Trigonal Mn6Te5S from first principles

Mn6Te5S was derived from PdTe (P63/mmc) by replacing 16.7% of the Te by S in an ordered pattern, then replacing Pd by Mn.

Method
The geometry is from PBEsol (our DFT code, 420 eV cutoff) under symmetry constraints. Values from the machine-learned potential SevenNet-0, MS1 (VASP) and r2SCAN (GPAW) follow a separate relaxation.

Computing times, on virtual CPUs of a shared AMD EPYC server
Method | k-points | One run
PBEsol (our DFT code) | 5×5×5 | 2.2 min on 1 CPU
MS1 (VASP) | 5×5×5 | not given
r2SCAN (GPAW) | 5×5×5 | not given
HSE06 (our DFT code) | 5×5×5 | 1.8 min on 16 CPUs
SevenNet-0 | n/a | under 1 s on 1 CPU
PBEsol+DMFT (w2dynamics) | 6×6×6 | not given
One run is the wall time to compute the 12-atom cell from scratch, at fixed geometry with those k-points, plus any analysis of its bands, orbitals and charges, which differs between methods. DMFT's k-points and times are for primitive cells, which can have fewer atoms, and one run covers its bands and all the iterations of its loop.

The formation energy's elemental references include antiferromagnetic fcc Mn and the S8 molecule. MS1 is a meta-GGA “made simple”, with one fitted parameter. The density of states is a broadened average over interpolated bands, and can be 20% or more from the value at the Fermi level itself. Bulk Mn6Te5S was computed with parallel spins. At its relaxed geometry under PBEsol, the lower of two antiparallel starts ends about 60 meV per magnetic atom lower, so the moment, gap and stability given are not the ground state's.

Structure
Trigonal, R32 (No. 155, hexagonal axes), with a = 6.926 Å, c = 16.952 Å
Mn 18f (0.0278, 0.6589, 0.0880)
S 3b (0, 0, 1/2)
Te 6c (0, 0, 0.1656), 9d (0, 0.3244, 0)

Properties
Formation energy (eV/atom): PBEsol gives −0.046, SevenNet-0 gives −0.164
Spin moment per atom (μB): PBEsol gives 1.79, MS1 gives 2.46, r2SCAN gives 2.48
Volume per atom (Å³): PBEsol gives 19.56, SevenNet-0 gives 21.95
Bulk modulus (GPa): PBEsol gives 41, SevenNet-0 gives 42
Density of states within 0.4 eV of E_F (states/eV per atom): PBEsol gives 0.93, MS1 gives 0.31, r2SCAN gives 0.22
Shear modulus (GPa): PBEsol gives 29, SevenNet-0 gives 20
Debye temperature from elasticity (K): PBEsol gives 248, SevenNet-0 gives 213
Highest phonon at Γ (cm⁻¹): PBEsol gives 233, SevenNet-0 gives 175

It has no band gap in PBEsol, and the states at the Fermi level are mainly Mn d. Dynamical mean-field theory (PBEsol+DMFT in w2dynamics; U = 6 eV and J = 0.76 eV on Mn d; a static U of 3 eV on S p and 2 eV on Te p) describes the paramagnet at 600 K. Such results depend on U and J, and some true Mott insulators stay metals. The paramagnet is a bad metal, in which d electrons of Mn scatter too strongly to form quasiparticles, so it has no mass enhancement. It has unscreened d moments of up to 3.6 μB.

Stability
At 0 K, PBEsol finds no imaginary vibration at the zone centre.